Cubic BaSrTa2O6 from first principles

BaSrTa2O6 was modelled from BaSrRu2O6 (Imm2; itself made from SrRuO3 by substitution) by replacing Ru by Ta.

Method
Structure relaxed by PBEsol in the program VASP. Relaxed separately: the machine-learned potential SevenNet-l3i5.

Computing times, on virtual CPUs of a shared server
Method | k-points | One run
PBEsol (VASP) | 8×8×8 | 3.2 min on 1 CPU
r2SCAN (VASP) | 8×8×8 | 5.7 min on 2 CPUs
SevenNet-l3i5 | n/a | under 1 s on 1 CPU
One run is the wall time to compute the 10-atom cell from scratch, at fixed geometry with those k-points, plus any analysis of its bands, orbitals and charges, which differs between methods.

The density of states is a broadened average over interpolated bands, and can be 20% or more from the value at the Fermi level itself.

Structure
The crystal is cubic (Fm-3m). Its primitive cell in POSCAR format:
BaSrTa2O6
1.0
-2.8666 4.054 2.8666
2.8666 -4.054 2.8666
2.8666 4.054 -2.8666
O Sr Ta Ba
6 1 2 1
Direct
0 0 0.5
0.5 0.5 0
0.5 0.5 0.5
0 0.5 0
0 0.5 0.5
0.5 0 0
0.5 0 0.5
0.25 0.5 0.75
0.75 0.5 0.25
0 0 0

Properties
Method | Formation energy (eV/atom) | Volume per atom (Å³) | Bulk modulus (GPa) | Density of states at E_F (states/eV per atom)
PBEsol | −2.984 | 13.33 | n/a | 0.22
SevenNet-l3i5 | −2.862 | 13.78 | 183 | n/a

It has no band gap in PBEsol, and the states at the Fermi level are mainly Ta d.

Stability
At 0 K, SevenNet-l3i5 finds no imaginary vibration in a supercell of 80 atoms.